Relaxed structures: Ti4CN3

Biaxial strain was applied to Ti4CN3 in the (0001) plane. Positive strain is tensile. Indices refer to the conventional cell of the ordered crystal (R-3m). On the cubic axes of the simpler crystal in which C and N aren't told apart, (0001) is of the type {111}. The atoms and the rest of the lattice relaxed, so that the only stress is the imposed one.

Ti4CN3 (R-3m), -1.5% biaxial strain in the (0001) plane, relaxed in PBE (Quantum ESPRESSO):
{"group": "R-3m", "cell": {"a": 2.972, "c": 29.867}, "sites": [["C", "3b", 0, 0, 0.5], ["N", "3a", 0, 0, 0], ["N", "6c", 0, 0, 0.251], ["Ti", "6c", 0, 0, 0.1253], ["Ti", "6c", 0, 0, 0.3743]]}

Ti4CN3 (R-3m), -3% biaxial strain in the (0001) plane, relaxed in PBE (Quantum ESPRESSO):
{"group": "R-3m", "cell": {"a": 2.927, "c": 30.145}, "sites": [["C", "3b", 0, 0, 0.5], ["N", "3a", 0, 0, 0], ["N", "6c", 0, 0, 0.251], ["Ti", "6c", 0, 0, 0.1254], ["Ti", "6c", 0, 0, 0.3743]]}

Ti4CN3 (R-3m), -4.5% biaxial strain in the (0001) plane, relaxed in PBE (Quantum ESPRESSO):
{"group": "R-3m", "cell": {"a": 2.882, "c": 30.434}, "sites": [["C", "3b", 0, 0, 0.5], ["N", "3a", 0, 0, 0], ["N", "6c", 0, 0, 0.2509], ["Ti", "6c", 0, 0, 0.1254], ["Ti", "6c", 0, 0, 0.3744]]}

Ti4CN3 (R-3m), -4.5% biaxial strain in the (0001) plane, other dimensions held, relaxed in PBE (Quantum ESPRESSO):
{"group": "R-3m", "cell": {"a": 2.882, "c": 29.594}, "sites": [["C", "3b", 0, 0, 0.5], ["N", "3a", 0, 0, 0], ["N", "6c", 0, 0, 0.2509], ["Ti", "6c", 0, 0, 0.1252], ["Ti", "6c", 0, 0, 0.3744]]}
